Relaxed structures: Pd2In

Films of Pd2In with (001) faces were cut to different thicknesses. Each has the bulk's composition, and bare surfaces. The in-plane lattice was held at the bulk's, and all atoms relaxed.

The (001) surface of Pd2In (Pnma), 4.1 Å film, relaxed in r2SCAN:
6
Lattice="5.6745 0 0 0 4.2196 0 0 0 15.9142" pbc="T T F"
Pd 4.723 3.165 6.623
In 1.886 3.165 6.671
Pd 0.467 1.055 7.957
Pd 3.305 1.055 7.957
In 4.723 3.165 9.243
Pd 1.886 3.165 9.292

The (001) surface of Pd2In (Pnma), 4.1 Å film, relaxed in PBEsol:
6
Lattice="5.6312 0 0 0 4.1788 0 0 0 15.9142" pbc="T T F"
Pd 4.687 3.134 6.643
In 1.872 3.134 6.658
Pd 0.464 1.045 7.957
Pd 3.279 1.045 7.957
Pd 1.872 3.134 9.271
In 4.687 3.134 9.256

The (001) surface of Pd2In (Pnma), 8.2 Å film, relaxed in r2SCAN:
12
Lattice="5.6745 0 0 0 4.2196 0 0 0 20.0344" pbc="T T F"
Pd 4.704 3.165 6.65
In 1.821 3.165 6.686
Pd 3.207 1.055 7.806
Pd 0.405 1.055 7.992
In 4.716 3.165 9.256
Pd 1.967 3.165 9.425
Pd 3.708 1.055 10.609
In 0.958 1.055 10.778
Pd 5.269 3.165 12.042
Pd 2.468 3.165 12.228
In 3.854 1.055 13.348
Pd 0.97 1.055 13.385

The (001) surface of Pd2In (Pnma), 8.2 Å film, relaxed in PBEsol:
12
Lattice="5.6312 0 0 0 4.1788 0 0 0 20.0344" pbc="T T F"
In 1.817 3.134 6.689
Pd 4.668 3.134 6.668
Pd 3.198 1.045 7.832
Pd 0.416 1.045 7.987
In 4.693 3.134 9.264
Pd 1.961 3.134 9.419
Pd 3.67 1.045 10.615
In 0.939 1.045 10.771
Pd 5.215 3.134 12.047
Pd 2.433 3.134 12.202
In 3.815 1.045 13.345
Pd 0.964 1.045 13.366

The (001) surface of Pd2In (Pnma), 12.4 Å film, relaxed in r2SCAN:
18
Lattice="5.6745 0 0 0 4.2196 0 0 0 24.1546" pbc="T T F"
Pd 4.757 3.165 6.615
In 1.871 3.165 6.691
Pd 3.254 1.055 7.814
Pd 0.443 1.055 7.996
In 4.707 3.165 9.215
Pd 1.953 3.165 9.412
Pd 3.702 1.055 10.617
In 0.977 1.055 10.81
Pd 5.273 3.165 11.918
Pd 2.435 3.165 12.236
In 3.814 1.055 13.345
Pd 0.865 1.055 13.537
Pd 4.79 3.165 14.743
In 1.87 3.165 14.939
Pd 3.28 1.055 16.158
Pd 0.417 1.055 16.34
Pd 1.92 3.165 17.54
In 4.709 3.165 17.464

The (001) surface of Pd2In (Pnma), 12.4 Å film, relaxed in PBEsol:
18
Lattice="5.6312 0 0 0 4.1788 0 0 0 24.1546" pbc="T T F"
Pd 4.714 3.134 6.646
In 1.861 3.134 6.702
Pd 3.238 1.045 7.85
Pd 0.448 1.045 7.999
In 4.687 3.134 9.236
Pd 1.95 3.134 9.415
Pd 3.664 1.045 10.633
In 0.953 1.045 10.807
Pd 5.217 3.134 11.939
Pd 2.401 3.134 12.215
In 3.769 1.045 13.347
Pd 0.848 1.045 13.522
Pd 4.765 3.134 14.739
In 1.872 3.134 14.918
Pd 3.263 1.045 16.155
Pd 0.422 1.045 16.304
Pd 1.899 3.134 17.508
In 4.677 3.134 17.453

The (001) surface of Pd2In (Pnma), 16.5 Å film, relaxed in r2SCAN:
24
Lattice="5.6745 0 0 0 4.2196 0 0 0 28.2748" pbc="T T F"
Pd 4.764 3.165 6.6
In 1.878 3.165 6.664
Pd 3.26 1.055 7.785
Pd 0.452 1.055 7.968
In 4.704 3.165 9.202
Pd 1.949 3.165 9.403
Pd 3.696 1.055 10.597
In 0.976 1.055 10.793
Pd 5.277 3.165 11.92
Pd 2.442 3.165 12.237
In 3.838 1.055 13.314
Pd 0.888 1.055 13.517
Pd 4.786 3.165 14.758
In 1.837 3.165 14.961
Pd 3.233 1.055 16.038
Pd 0.397 1.055 16.355
In 4.699 3.165 17.482
Pd 1.979 3.165 17.678
Pd 3.725 1.055 18.872
In 0.97 1.055 19.072
Pd 5.223 3.165 20.307
Pd 2.415 3.165 20.49
In 3.796 1.055 21.611
Pd 0.91 1.055 21.675

The (001) surface of Pd2In (Pnma), 16.5 Å film, relaxed in PBEsol:
24
Lattice="5.6312 0 0 0 4.1788 0 0 0 28.2748" pbc="T T F"
Pd 4.721 3.134 6.639
In 1.867 3.134 6.688
Pd 3.243 1.045 7.83
Pd 0.455 1.045 7.983
In 4.683 3.134 9.231
Pd 1.944 3.134 9.417
Pd 3.657 1.045 10.62
In 0.952 1.045 10.803
Pd 5.218 3.134 11.945
Pd 2.404 3.134 12.227
In 3.79 1.045 13.325
Pd 0.868 1.045 13.514
Pd 4.763 3.134 14.761
In 1.842 3.134 14.95
Pd 3.227 1.045 16.048
Pd 0.413 1.045 16.33
In 4.679 3.134 17.471
Pd 1.974 3.134 17.655
Pd 3.687 1.045 18.858
In 0.948 1.045 19.044
Pd 5.176 3.134 20.292
Pd 2.388 3.134 20.445
Pd 0.91 1.045 21.636
In 3.764 1.045 21.587
